TiNb5Co6 (Immm)

The starting structure is a calculated one from the Alexandria database (agm006135545).

r2SCAN: meta-GGA DFT (VASP), gave the structure
PBEsol: plane-wave DFT (VASP), relaxed for itself
PET-OMat-S: machine-learned potential, relaxed for itself
BEEF-vdW: plane-wave DFT (VASP), at the r2SCAN geometry

Computing times, on virtual CPUs of a shared Intel Xeon server
Method | k-points | One run
r2SCAN (VASP) | 7×7×7 | not given
r2SCAN (GPAW) | 7×7×7 | 11 min on 8 CPUs
PBEsol (VASP) | 7×7×7 | not given
BEEF-vdW (VASP) | 7×7×7 | not given
PET-OMat-S | n/a | under 1 s on 1 CPU
One run is the wall time to compute the 12-atom cell from scratch, at fixed geometry with those k-points, plus any analysis of its bands, orbitals and charges, which differs between methods.

The properties listed below are for a state with no moment on Co. BEEF-vdW is a GGA with nonlocal correlation for dispersion forces, fitted with surface chemistry in mind. The density of states is a broadened average over interpolated bands, and can be 20% or more from the value at the Fermi level itself.

The crystal is orthorhombic (Immm). Its primitive cell in fractional coordinates:
a, b, c = 4.161, 6.624, 7.125 Å; α, β, γ = 117.7°, 106.98°, 90°
Ti 0 0 0
Co 0.5 0.798 0
Co 0.5 0.202 0
Co 0.8337 0.0489 0.6674
Co 0.1663 0.9511 0.3326
Co 0.8337 0.6185 0.6674
Co 0.1663 0.3815 0.3326
Nb 0 0.5 0
Nb 0.6408 0.6408 0.2816
Nb 0.3592 0.3592 0.7184
Nb 0.3108 0.8108 0.6217
Nb 0.6892 0.1892 0.3783

Method | Formation energy (eV/atom) | Volume per atom (Å³) | Bulk modulus (GPa) | Density of states within 0.4 eV of E_F (states/eV per atom)
r2SCAN | −0.077 | 13.68 | n/a | 0.88
PBEsol | −0.205 | 13.40 | n/a | 0.94
PET-OMat-S | −0.159 | 14.10 | 186 | n/a
BEEF-vdW | n/a | n/a | n/a | 0.97

It has no band gap in r2SCAN, and the states at the Fermi level are mainly Co d and Nb d.

At 0 K, PET-OMat-S finds no imaginary vibration in a supercell of 48 atoms.